Relaxed structures: ZrTiIr2Co2Zn2

One point defect at a time was put into ZrTiIr2Co2Zn2: Zn vacancy (site 2 of 2); Ir vacancy; Ti-on-Ir antisite. The perfect cell has 32 atoms. Its lattice was held, and the atoms relaxed.

ZrTiIr2Co2Zn2 (P-4m2), relaxed in r2SCAN:
{"group": "P-4m2", "cell": {"a": 4.272, "c": 6.095}, "sites": [["Co", "2g", 0, 0.5, 0.2627], ["Ir", "2g", 0, 0.5, 0.7371], ["Ti", "1c", 0.5, 0.5, 0.5], ["Zn", "1b", 0.5, 0.5, 0], ["Zn", "1d", 0, 0, 0.5], ["Zr", "1a", 0, 0, 0]]}

ZrTiIr2Co2Zn2 (P-4m2), relaxed in PBEsol:
{"group": "P-4m2", "cell": {"a": 4.247, "c": 6.074}, "sites": [["Co", "2g", 0, 0.5, 0.2626], ["Ir", "2g", 0, 0.5, 0.7373], ["Ti", "1c", 0.5, 0.5, 0.5], ["Zn", "1b", 0.5, 0.5, 0], ["Zn", "1d", 0, 0, 0.5], ["Zr", "1a", 0, 0, 0]]}

A neutral Zn vacancy (site 2 of 2) in ZrTiIr2Co2Zn2 (P-4m2), 32-atom cell, relaxed in r2SCAN:
{"group": "I-4m2", "cell": {"a": 8.545, "c": 12.191}, "sites": [["Co", "8i", 0, 0.2466, 0.8835], ["Co", "8i", 0, 0.2492, 0.3816], ["Ir", "8i", 0, 0.2458, 0.1158], ["Ir", "8i", 0, 0.2499, 0.6189], ["Ti", "8g", 0.2492, 0.2492, 0], ["Zn", "2b", 0, 0, 0.5], ["Zn", "4f", 0, 0.5, 0.0004], ["Zn", "8h", 0.2495, 0.2505, 0.25], ["Zr", "2c", 0, 0.5, 0.25], ["Zr", "2d", 0, 0.5, 0.75], ["Zr", "4e", 0, 0, 0.248]]}

A neutral Zn vacancy (site 2 of 2) in ZrTiIr2Co2Zn2 (P-4m2), 32-atom cell, relaxed in PBEsol:
{"group": "I-4m2", "cell": {"a": 8.493, "c": 12.148}, "sites": [["Co", "8i", 0, 0.2459, 0.8837], ["Co", "8i", 0, 0.2493, 0.3815], ["Ir", "8i", 0, 0.2446, 0.1155], ["Ir", "8i", 0, 0.2501, 0.619], ["Ti", "8g", 0.2493, 0.2493, 0], ["Zn", "2b", 0, 0, 0.5], ["Zn", "4f", 0, 0.5, 0.0006], ["Zn", "8h", 0.2493, 0.2507, 0.25], ["Zr", "2c", 0, 0.5, 0.25], ["Zr", "2d", 0, 0.5, 0.75], ["Zr", "4e", 0, 0, 0.2485]]}

A neutral Ir vacancy in ZrTiIr2Co2Zn2 (P-4m2), 32-atom cell, relaxed in r2SCAN (doubtful: the result may have an error that comes from the set-up or the analysis):
{"group": "Imm2", "cell": {"a": 8.545, "b": 8.545, "c": 12.191}, "sites": [["Co", "2a", 0, 0, 0.3788], ["Co", "2a", 0, 0, 0.8831], ["Co", "2b", 0, 0.5, 0.3801], ["Co", "2b", 0, 0.5, 0.8837], ["Co", "8e", 0.2471, 0.2468, 0.1182], ["Ir", "2a", 0, 0, 0.1192], ["Ir", "2b", 0, 0.5, 0.1189], ["Ir", "2b", 0, 0.5, 0.6171], ["Ir", "8e", 0.2486, 0.2507, 0.3813], ["Ti", "4d", 0, 0.2391, 0.5062], ["Ti", "4d", 0, 0.2499, 0], ["Zn", "4c", 0.2399, 0, 0.5036], ["Zn", "4c", 0.249, 0.5, 0.4983], ["Zn", "4d", 0, 0.2513, 0.7494], ["Zn", "4d", 0, 0.2541, 0.2508], ["Zr", "4c", 0.2344, 0, 0.7427], ["Zr", "4c", 0.25, 0, 0.2503]]}

A neutral Ir vacancy in ZrTiIr2Co2Zn2 (P-4m2), 32-atom cell, relaxed in PBEsol (doubtful: the result may have an error that comes from the set-up or the analysis):
{"group": "Imm2", "cell": {"a": 8.493, "b": 8.493, "c": 12.148}, "sites": [["Co", "2a", 0, 0, 0.3781], ["Co", "2a", 0, 0, 0.883], ["Co", "2b", 0, 0.5, 0.3804], ["Co", "2b", 0, 0.5, 0.8841], ["Co", "8e", 0.2468, 0.2465, 0.1182], ["Ir", "2a", 0, 0, 0.1196], ["Ir", "2b", 0, 0.5, 0.1188], ["Ir", "2b", 0, 0.5, 0.6169], ["Ir", "8e", 0.2484, 0.2508, 0.3812], ["Ti", "4d", 0, 0.2383, 0.5064], ["Ti", "4d", 0, 0.2499, 0.9998], ["Zn", "4c", 0.2393, 0, 0.5039], ["Zn", "4c", 0.2494, 0.5, 0.4984], ["Zn", "4d", 0, 0.2511, 0.7492], ["Zn", "4d", 0, 0.2541, 0.2507], ["Zr", "4c", 0.2345, 0, 0.7426], ["Zr", "4c", 0.2495, 0.5, 0.7504]]}

A neutral Ti-on-Ir antisite in ZrTiIr2Co2Zn2 (P-4m2), 32-atom cell, spin-polarized, relaxed in r2SCAN (doubtful: the result may have an error that comes from the set-up or the analysis):
32
Lattice="0 8.5448 0 -8.5448 0 0 4.2724 4.2724 6.0955" pbc="T T T"
Zr 0 0.046 0.01
Zr 0 4.227 0.01
Zr -4.272 4.276 0.022
Zn -6.374 6.409 0.001
Zn -2.17 6.409 0.001
Zr -4.272 8.541 0.022
Co -4.272 2.136 1.55
Co 0 6.409 1.54
Ir -6.41 4.279 1.612
Ir -2.134 4.279 1.612
Co -4.272 6.409 1.607
Ir -6.41 8.538 1.612
Ir -2.134 8.538 1.612
Co 0 2.136 1.822
Ti -6.232 2.136 3.002
Ti -2.313 2.136 3.002
Zn 0 4.386 3.023
Zn 0 8.431 3.023
Zn -4.272 4.271 3.066
Ti -2.129 6.409 3.063
Ti 2.129 6.409 3.063
Zn -4.272 8.546 3.066
Ti 0 10.681 4.261
Co -2.109 4.228 4.498
Co 2.109 4.228 4.498
Ir -4.272 6.409 4.468
Ir 0 6.409 4.533
Co -2.109 8.589 4.498
Co 2.109 8.589 4.498
Ir -4.272 10.681 4.571
Zn -2.158 6.409 6.086
Zn 2.158 6.409 6.086

A neutral Ti-on-Ir antisite in ZrTiIr2Co2Zn2 (P-4m2), 32-atom cell, spin-polarized, relaxed in PBEsol (doubtful: the result may have an error that comes from the set-up or the analysis):
32
Lattice="0 8.4933 0 -8.4933 0 0 4.2466 4.2466 6.0742" pbc="T T T"
Zr 0 0.04 0.009
Zr 0 4.207 0.009
Zr -4.247 4.257 0.012
Zr -4.247 8.483 0.012
Co 0 6.37 1.535
Co -4.247 2.123 1.557
Ir -6.372 4.256 1.603
Ir -2.121 4.256 1.603
Co -4.247 6.37 1.597
Ir -6.372 8.484 1.603
Ir -2.121 8.484 1.603
Co 0 2.123 1.795
Ti -6.211 2.123 3.008
Ti -2.282 2.123 3.008
Zn 0 4.348 3.019
Zn 0 8.392 3.019
Zn -4.247 4.248 3.056
Ti -2.12 6.37 3.052
Ti 2.12 6.37 3.052
Zn -4.247 8.492 3.056
Ti 0 10.617 4.243
Co -2.101 4.217 4.487
Co 2.101 4.217 4.487
Ir -4.247 6.37 4.456
Ir 0 6.37 4.513
Co -2.101 8.522 4.487
Co 2.101 8.522 4.487
Ir -4.247 10.617 4.558
Zn -2.148 6.37 6.066
Zn 2.148 6.37 6.066
Zn -2.08 10.617 6.064
Zn 2.08 10.617 6.064
